Crystal record: AcMgPO (P4/nmm)

AcMgPO was modelled from AcZnPO (P4/nmm) by replacing Zn by Mg.

How was it computed?
The geometry is from r2SCAN (VASP, 520 eV cutoff) under symmetry constraints. Single-point runs followed with the hybrid HSE06 (VASP) and PBEsol+SOC (VASP). Values from PBEsol (VASP) follow a separate relaxation.

Computing times, on virtual CPUs of a shared Intel Xeon server
Method | k-points | One run
r2SCAN (VASP) | 9×9×4 | 3 min on 6 CPUs
PBEsol (VASP) | 9×9×4 | 2.5 min on 1 CPU
PBEsol+SOC (VASP) | 9×9×4 | 7.7 min on 2 CPUs
MS2 (VASP) | 9×9×4 | 12 min on 1 CPU
mTASK (VASP) | 9×9×4 | 9.4 min on 1 CPU
HSEsol (VASP) | 5×5×2 | 4.4 min on 12 CPUs
HSE06 (VASP) | 8×8×4 | 17 min on 16 CPUs
One run is the wall time to compute the 8-atom cell from scratch, at fixed geometry with those k-points, plus any analysis of its bands, orbitals and charges, which differs between methods. HSE06 (VASP) takes its exact exchange from every second k-point along each axis.

The formation energy's elemental references include orthorhombic P.

Where are the atoms?
{"space_group": "P4/nmm (No. 129, origin choice 1)", "abc_angstrom": [4.242, 4.242, 9.294], "angles": [90, 90, 90], "sites": [["O", "2b", 0, 0, 0.5], ["P", "2c", 0, 0.5, 0.1584], ["Mg", "2a", 0, 0, 0], ["Ac", "2c", 0.5, 0, 0.3635]]}

Ac has 4 O at 2.47 Å.

What is known of its stability?
At 0 K, the machine-learned potential MACE-MPA-0 finds no imaginary vibration in a supercell of 32 atoms.

What does the calculation predict?
Property | Method and value
Band gap (eV) | r2SCAN gives 2.07, HSE06 gives 2.37, PBEsol gives 1.52, PBEsol+SOC gives 1.52
Formation energy (eV/atom) | r2SCAN gives −2.277, PBEsol gives −2.064
Volume per atom (Å³) | r2SCAN gives 20.90, PBEsol gives 20.27
Harmonic-mean electron mass (m_e) | r2SCAN gives 0.562, PBEsol gives 0.523
Harmonic-mean hole mass (m_e) | r2SCAN gives 0.55, PBEsol gives 0.47

In r2SCAN the gap is direct; the valence edge is mainly P p.